Computed properties of Au3GeS4 (I-42m)

Au3GeS4 was built from Ag3GeS4 (I-42m) by replacing Ag by Au.

The geometry is from r2SCAN (500 eV cutoff) under symmetry constraints. Values from the hybrid HSE06, PBEsol and the machine-learned potential MACE-MPA-0 follow a separate relaxation.

Computing times, on virtual CPUs of a shared AMD EPYC server
Method | k-points | One run
r2SCAN | 9×9×9 | 2.1 min on 1 CPU
PBEsol | 9×9×9 | 82 s on 1 CPU
r2SCAN+SOC | 9×9×9 | 2.3 min on 2 CPUs
HSE06 | 7×7×7 | 60 s on 8 CPUs
MACE-MPA-0 | n/a | under 1 s on 1 CPU
One run is the wall time to compute the 8-atom cell from scratch, at fixed geometry with those k-points, plus any analysis of its bands, orbitals and charges, which differs between methods.

A machine-learned potential finds that this structure, once disturbed, distorts and gains at least 47 meV per atom. The formation energy's elemental references include the S8 molecule. HSE06 tends to make a metal's bands too wide and its moments too large, so a GGA is often nearer to measurement. The density of states is a broadened average over interpolated bands, and can be 20% or more from the value at the Fermi level itself.

Property | r2SCAN | HSE06 | PBEsol | MACE-MPA-0
Formation energy (eV/atom) | −0.045 | 0.002 | −0.032 | −0.016
Volume per atom (Å³) | 21.84 | 21.87 | 21.33 | 22.34
Bulk modulus (GPa) | n/a | 76 | n/a | n/a
Density of states at E_F (states/eV per atom) | 0.59 | 0.55 | 0.55 | n/a
Shear modulus (GPa) | n/a | 17 | n/a | n/a
Highest phonon at Γ (cm⁻¹) | n/a | 350 | 324 | 298

It has no band gap in r2SCAN, and the states at the Fermi level are mainly S p and Au d. It has none in HSE06 either.

At 0 K, PBEsol finds a vibration that is very soft or unstable, though HSE06 finds no imaginary vibration at the zone centre.

data_Au3GeS4
_symmetry_space_group_name_H-M 'I-42m'
_symmetry_Int_Tables_number 121
_cell_length_a 5.608
_cell_length_b 5.608
_cell_length_c 11.111
_cell_angle_alpha 90
_cell_angle_beta 90
_cell_angle_gamma 90
loop_
_atom_site_label
_atom_site_fract_x
_atom_site_fract_y
_atom_site_fract_z
S1 0.2671 0.2671 0.1175
Ge1 0 0 0.5
Au1 0 0 0
Au2 0 0.5 0.25